Triclinic C6H14Fe2N4O4Te2 from first principles

C6H14Fe2N4O4Te2 was modelled from C6H14Fe2N4O4S2 (P-1) by replacing S by Te.

VASP relaxed the cell in HSE06+D3, with PBE PAW potentials (H, C, N, O, Fe, Te_GW), a 520 eV cutoff, Gaussian smearing of 0.02 eV, 25% exact exchange screened at 0.2 1/Å, and energies, forces and stresses corrected to twice the k-points along each axis by r2SCAN's change. A copy was also relaxed with r2SCAN+D3(BJ) (our DFT code).

Computing times, on virtual CPUs of a shared Intel Xeon server
Method | k-points | One run
HSE06+D3 (VASP) | 3×2×2 | not given
r2SCAN+D3(BJ) (our DFT code) | 4×3×2 | 2.6 min on 1 CPU
mTASK (VASP) | 4×3×2 | not given
r2SCAN+rVV10 (VASP) | 4×3×2 | not given
HISS (our DFT code) | 3×2×2 | 2.2 min on 2 CPUs
One run is the wall time to compute the 32-atom cell from scratch, at fixed geometry with those k-points, plus any analysis of its bands, orbitals and charges, which differs between methods. Semilocal runs correct the energies, forces and stresses of HSE06+D3 (VASP) and HISS (our DFT code) for a coarse k-mesh, and a single run's time leaves them out.

The properties listed below are for a state with no moment on Fe. Spin-orbit coupling is left out of the properties listed below, though the crystal holds Te. The formation energy's elemental references include diamond-cubic C. HSE06+D3 (VASP): In tests on layered crystals, this functional mostly had a layer's own lattice within 1%, but put the layers 2 to 3% too far apart. The HSE06+D3 k-mesh is coarse, which can put its gap about 0.05 eV off.

Triclinic, P-1 (No. 2), with a = 5.428 Å, b = 7.570 Å, c = 9.558 Å, α = 78.6°, β = 88.3°, γ = 83.4°
H 2i (0.255, 0.240, 0.312), 2i (0.078, 0.054, 0.343), 2i (0.992, 0.373, 0.090), 2i (0.845, 0.175, 0.119), 2i (0.185, 0.163, 0.939), 2i (0.258, 0.993, 0.092), 2i (0.402, 0.194, 0.063)
C 2i (0.077, 0.196, 0.292), 2i (0.020, 0.228, 0.134), 2i (0.228, 0.139, 0.052)
N 2i (0.248, 0.207, 0.635), 2i (0.193, 0.623, 0.258)
O 2i (0.399, 0.082, 0.661), 2i (0.328, 0.627, 0.160)
Te 2i (0.198, 0.653, 0.598)
Fe 2i (0.018, 0.366, 0.620)

Method | Band gap (eV) | Formation energy (eV/atom) | Volume per atom (Å³) | Harmonic-mean hole mass (m_e)
HSE06+D3 | 2.27 | n/a | 11.95 | 1.79
r2SCAN+D3(BJ) | 1.63 | −0.192 | 11.65 | 1.73

In HSE06+D3 the gap is direct. mTASK in the program VASP disagrees on the harmonic-mean hole mass, giving 2.52 m_e.

At 0 K, rVV10 in our DFT code finds no imaginary vibration at the zone centre, though the machine-learned potential PET-OMat-S+D3(BJ) finds almost no stiffness against one strain.